Relaxed structures: Ag3Cu2In

In Ag3Cu2In, every Ag atom was replaced by Pd, Sn or Au. Each began in the structure of Ag3Cu2In, and the atoms and the lattice relaxed within its symmetry.

Ag3Cu2In (P-6m2), relaxed in r2SCAN (our DFT code):
{"group": "P-6m2", "cell": {"a": 2.93, "c": 13.236}, "sites": [["Ag", "1d", "1/3", "2/3", 0.5], ["Ag", "2g", 0, 0, 0.3209], ["Cu", "2h", "1/3", "2/3", 0.1632], ["In", "1a", 0, 0, 0]]}

Ag3Cu2In (P-6m2), relaxed in PBEsol (our DFT code):
{"group": "P-6m2", "cell": {"a": 2.9, "c": 13.132}, "sites": [["Ag", "1d", "1/3", "2/3", 0.5], ["Ag", "2g", 0, 0, 0.322], ["Cu", "2h", "1/3", "2/3", 0.1641], ["In", "1a", 0, 0, 0]]}

Ag3Cu2In (P-6m2), relaxed in LDA (VASP):
{"group": "P-6m2", "cell": {"a": 2.867, "c": 12.962}, "sites": [["Ag", "1d", "1/3", "2/3", 0.5], ["Ag", "2g", 0, 0, 0.3222], ["Cu", "2h", "1/3", "2/3", 0.1645], ["In", "1a", 0, 0, 0]]}

Ag3Cu2In (P-6m2), relaxed in r2SCAN+SOC (our DFT code):
{"group": "P-6m2", "cell": {"a": 2.929, "c": 13.232}, "sites": [["Ag", "1d", "1/3", "2/3", 0.5], ["Ag", "2g", 0, 0, 0.3209], ["Cu", "2h", "1/3", "2/3", 0.1632], ["In", "1a", 0, 0, 0]]}

Pd3Cu2In (P-6m2), relaxed in PBEsol (our DFT code):
{"group": "P-6m2", "cell": {"a": 2.808, "c": 12.96}, "sites": [["Cu", "2h", "1/3", "2/3", 0.1715], ["In", "1a", 0, 0, 0], ["Pd", "1d", "1/3", "2/3", 0.5], ["Pd", "2g", 0, 0, 0.3273]]}

Pd3Cu2In (P-6m2), relaxed in LDA (VASP):
{"group": "P-6m2", "cell": {"a": 2.781, "c": 12.837}, "sites": [["Cu", "2h", "1/3", "2/3", 0.1713], ["In", "1a", 0, 0, 0], ["Pd", "1d", "1/3", "2/3", 0.5], ["Pd", "2g", 0, 0, 0.327]]}

Pd3Cu2In (P-6m2), relaxed in r2SCAN+SOC (our DFT code):
{"group": "P-6m2", "cell": {"a": 2.838, "c": 12.989}, "sites": [["Cu", "2h", "1/3", "2/3", 0.1714], ["In", "1a", 0, 0, 0], ["Pd", "1d", "1/3", "2/3", 0.5], ["Pd", "2g", 0, 0, 0.3264]]}

Sn3Cu2In (P-6m2), unstable to distortion according to a learned potential, relaxed in PBEsol (our DFT code):
{"group": "P-6m2", "cell": {"a": 3.314, "c": 13.28}, "sites": [["Cu", "2h", "1/3", "2/3", 0.1438], ["In", "1a", 0, 0, 0], ["Sn", "1d", "1/3", "2/3", 0.5], ["Sn", "2g", 0, 0, 0.2892]]}

Sn3Cu2In (P-6m2), unstable to distortion according to a learned potential, relaxed in LDA (VASP):
{"group": "P-6m2", "cell": {"a": 3.328, "c": 12.93}, "sites": [["Cu", "2h", "1/3", "2/3", 0.1427], ["In", "1a", 0, 0, 0], ["Sn", "1d", "1/3", "2/3", 0.5], ["Sn", "2g", 0, 0, 0.2869]]}

Sn3Cu2In (P-6m2), unstable to distortion according to a learned potential, relaxed in r2SCAN+SOC (our DFT code):
{"group": "P-6m2", "cell": {"a": 3.351, "c": 13.371}, "sites": [["Cu", "2h", "1/3", "2/3", 0.1427], ["In", "1a", 0, 0, 0], ["Sn", "1d", "1/3", "2/3", 0.5], ["Sn", "2g", 0, 0, 0.2863]]}

Au3Cu2In (P-6m2), relaxed in LDA (VASP):
{"group": "P-6m2", "cell": {"a": 2.891, "c": 12.984}, "sites": [["Au", "1d", "1/3", "2/3", 0.5], ["Au", "2g", 0, 0, 0.3181], ["Cu", "2h", "1/3", "2/3", 0.1624], ["In", "1a", 0, 0, 0]]}

Au3Cu2In (P-6m2), relaxed in r2SCAN+SOC (our DFT code):
{"group": "P-6m2", "cell": {"a": 2.938, "c": 13.17}, "sites": [["Au", "1d", "1/3", "2/3", 0.5], ["Au", "2g", 0, 0, 0.3181], ["Cu", "2h", "1/3", "2/3", 0.1631], ["In", "1a", 0, 0, 0]]}

Sn3Cu2In (P-6m2), held on the lattice of Ag3Cu2In, relaxed in r2SCAN (our DFT code):
{"group": "P-6m2", "cell": {"a": 2.93, "c": 13.236}, "sites": [["Cu", "2h", "1/3", "2/3", 0.1473], ["In", "1a", 0, 0, 0], ["Sn", "1d", "1/3", "2/3", 0.5], ["Sn", "2g", 0, 0, 0.2992]]}

Sn3Cu2In (P-6m2), held on the lattice of Ag3Cu2In, relaxed in PBEsol (our DFT code):
{"group": "P-6m2", "cell": {"a": 2.9, "c": 13.132}, "sites": [["Cu", "2h", "1/3", "2/3", 0.1478], ["In", "1a", 0, 0, 0], ["Sn", "1d", "1/3", "2/3", 0.5], ["Sn", "2g", 0, 0, 0.3001]]}

Sn3Cu2In (P-6m2), held on the lattice of Ag3Cu2In, relaxed in LDA (VASP):
{"group": "P-6m2", "cell": {"a": 2.867, "c": 12.961}, "sites": [["Cu", "2h", "1/3", "2/3", 0.1471], ["In", "1a", 0, 0, 0], ["Sn", "1d", "1/3", "2/3", 0.5], ["Sn", "2g", 0, 0, 0.2995]]}

Sn3Cu2In (P-6m2), held on the lattice of Ag3Cu2In, relaxed in r2SCAN+SOC (our DFT code):
{"group": "P-6m2", "cell": {"a": 2.929, "c": 13.232}, "sites": [["Cu", "2h", "1/3", "2/3", 0.1473], ["In", "1a", 0, 0, 0], ["Sn", "1d", "1/3", "2/3", 0.5], ["Sn", "2g", 0, 0, 0.2992]]}
